Tetragonal CoPt from first principles

The starting structure is a calculated one from the Alexandria database (agm003163730).

PBEsol: plane-wave DFT (our DFT code), gave the structure
HSE06: hybrid DFT (our DFT code), at the PBEsol geometry
SevenNet-l3i5: machine-learned potential, relaxed for itself
MS-PBEl: meta-GGA DFT (VASP), at the PBEsol geometry

Computing times, on virtual CPUs of a shared AMD EPYC server
Method | k-points | One run
PBEsol (our DFT code) | 13×13×13 | 62 s on 1 CPU
MS-PBEl (VASP) | 13×13×13 | not given
r2SCAN (VASP) | 13×13×13 | not given
HSE06 (our DFT code) | 12×12×12 | 77 s on 16 CPUs
SevenNet-l3i5 | n/a | under 1 s on 1 CPU
PBEsol+DMFT (w2dynamics) | 10×10×10 | not given
One run is the wall time to compute the 4-atom cell from scratch, at fixed geometry with those k-points, plus any analysis of its bands, orbitals and charges, which differs between methods. DMFT's k-points and times are for primitive cells, which can have fewer atoms, and one run covers its bands and all the iterations of its loop.

HSE06 tends to make a metal's bands too wide and its moments too large, so a GGA is often nearer to measurement. MS-PBEl is a meta-GGA “made simple”, meant for molecules on metals. The density of states is a broadened average over interpolated bands, and can be 20% or more from the value at the Fermi level itself. Bulk CoPt was computed with parallel spins. At its relaxed geometry under PBEsol, the lower of two antiparallel starts ends about 110 meV per magnetic atom higher, and no other order was tried. A review of the runs doubts the spin moment per atom, density of states and formation energy from HSE06 (our DFT code), as the run may have ended in a false, metastable or unconverged electronic or spin state.

Property | Method and value
Formation energy (eV/atom) | PBEsol gives −0.042, SevenNet-l3i5 gives −0.090
Spin moment per atom (μB) | PBEsol gives 1.08, HSE06 gives 1.27, MS-PBEl gives 1.14
Volume per atom (Å³) | PBEsol gives 12.96, SevenNet-l3i5 gives 13.51
Bulk modulus (GPa) | PBEsol gives 252
Density of states at E_F (states/eV per atom) | PBEsol gives 1.12, HSE06 gives 0.43, MS-PBEl gives 0.78
Shear modulus (GPa) | PBEsol gives 102
Debye temperature from elasticity (K) | PBEsol gives 355
Highest phonon at Γ (cm⁻¹) | PBEsol gives 202, SevenNet-l3i5 gives 175

It has no band gap in PBEsol, and the states at the Fermi level are mainly Co d and Pt d. It has none in HSE06 either. The force field EAM disagrees on the shear modulus, giving 65 GPa. Dynamical mean-field theory (PBEsol+DMFT in w2dynamics; U = 7.3 eV and J = 0.88 eV on Co d) describes the paramagnet at 600 K. Such results depend on U and J. The paramagnet is a metal whose quasiparticles are damped, so its mass enhancement is rough. It has a mass enhancement of 2.6 and unscreened d moments of up to 1.2 μB.

At 0 K, PBEsol finds no imaginary vibration at the zone centre, though SevenNet-l3i5 finds it unstable against strain.

The crystal is tetragonal (I41/amd). Its primitive cell in extended XYZ format, in Å:
4
Lattice="-1.8574 1.8574 3.7571 1.8574 -1.8574 3.7571 1.8574 1.8574 -3.7571" pbc="T T T"
Co 1.857 0 1.879
Co 0 0 3.757
Pt 0 0 0
Pt 0 1.857 1.879